Crystal record: TaNbBi2 (Cm)

TaNbBi2 was built from TaNbP2 (Cm; itself made from NbP by substitution) by replacing P by Bi.

How was it computed?
Our DFT code relaxed the cell in PBEsol, with our DFT code's soft PAW datasets, plane waves to 420 eV, Gaussian smearing of 0.02 eV. A copy was also relaxed with r2SCAN+SOC (our DFT code), the machine-learned potential PET-OMAD-S and LDA (GPAW).

Computing times, on virtual CPUs of a shared Intel Xeon (Granite Rapids) server
Method | k-points | One run
PBEsol (our DFT code) | 7×7×3 | 2.5 min on 1 CPU
LDA (GPAW) | 7×7×3 | not given
r2SCAN+SOC (our DFT code) | 7×7×3 | 2.8 min on 8 CPUs
PET-OMAD-S | n/a | under 1 s on 1 CPU
One run is the wall time to compute the 8-atom cell from scratch, at fixed geometry with those k-points, plus any analysis of its bands, orbitals and charges, which differs between methods.

Where are the atoms?
The crystal is monoclinic (Cm). Its primitive cell in POSCAR format:
TaNbBi2
1.0
0 -3.8043 0
-6.4555 1.9022 0.1014
2.1355 0 -7.3165
Bi Nb Ta
4 2 2
Direct
0.9202 0.8404 0.9599
0.6696 0.3392 0.0838
0.9191 0.8382 0.4597
0.6699 0.3397 0.5859
0.4976 0.9951 0.7488
0.2483 0.4965 0.8747
0.4983 0.9967 0.2491
0.2465 0.4931 0.3728

What is known of its stability?
At 0 K, PBEsol finds no imaginary vibration at the zone centre. In PBEsol it is unstable against its elements.

What does the calculation predict?
Method | Formation energy (eV/atom) | Volume per atom (Å³) | Bulk modulus (GPa) | Highest TO phonon at Γ (cm⁻¹)
PBEsol | 0.375 | 22.36 | 125 | 216
r2SCAN+SOC | 0.443 | 22.90 | n/a | n/a
PET-OMAD-S | 0.363 | 22.41 | 117 | 213
LDA | n/a | 21.79 | n/a | n/a

It has no band gap in PBEsol. The hybrid B3LYP in our DFT code has no result, as its electronic state failed the program's own checks.